Computed properties of NbWZrN3 (P-6)

This crystal was modelled from NbWMoN3 (P-6; itself made from NbN by substitution) by replacing Mo by Zr.

Our DFT code relaxed the cell in r2SCAN, with our DFT code's soft PAW datasets, plane waves to 500 eV, Gaussian smearing of 0.1 eV. A copy was also relaxed with PBEsol (our DFT code) and the machine-learned potential PET-OMat-S.

Computing times, on virtual CPUs of a shared Intel Xeon (Granite Rapids) server
Method | k-points | One run
r2SCAN (our DFT code) | 8×8×12 | 1.7 min on 1 CPU
r2SCAN (VASP) | 8×8×12 | not given
PBEsol (our DFT code) | 8×8×12 | 54 s on 1 CPU
r2SCAN+SOC (our DFT code) | 8×8×12 | 3 min on 2 CPUs
HSE06 (our DFT code) | 5×5×7 | 3.4 min on 1 CPU
PET-OMat-S | n/a | under 1 s on 1 CPU
One run is the wall time to compute the 6-atom cell from scratch, at fixed geometry with those k-points, plus any analysis of its bands, orbitals and charges, which differs between methods.

data_NbWZrN3
_symmetry_space_group_name_H-M 'P-6'
_symmetry_Int_Tables_number 174
_cell_length_a 5.139
_cell_length_b 5.139
_cell_length_c 2.887
_cell_angle_alpha 90
_cell_angle_beta 90
_cell_angle_gamma 120
loop_
_atom_site_label
_atom_site_fract_x
_atom_site_fract_y
_atom_site_fract_z
N1 0.3424 0.0161 0
Nb1 0 0 0.5
Zr1 0.3333 0.6667 0.5
W1 0.6667 0.3333 0.5

Zr has 6 N at 2.29 Å; Nb has 6 N at 2.25 Å; W has 6 N at 2.19 Å.

Property | Method and value
Formation energy (eV/atom) | r2SCAN gives −1.167, PBEsol gives −1.188, PET-OMat-S gives −1.023
Volume per atom (Å³) | r2SCAN gives 11.01, PBEsol gives 10.81, PET-OMat-S gives 11.16
Bulk modulus (GPa) | PBEsol gives 333, PET-OMat-S gives 308
Shear modulus (GPa) | PBEsol gives 231, PET-OMat-S gives 199
Debye temperature from elasticity (K) | PBEsol gives 699, PET-OMat-S gives 653
Highest TO phonon at Γ (cm⁻¹) | PBEsol gives 570, PET-OMat-S gives 577

It has no band gap in r2SCAN.

At 0 K, PBEsol finds no imaginary vibration at the zone centre.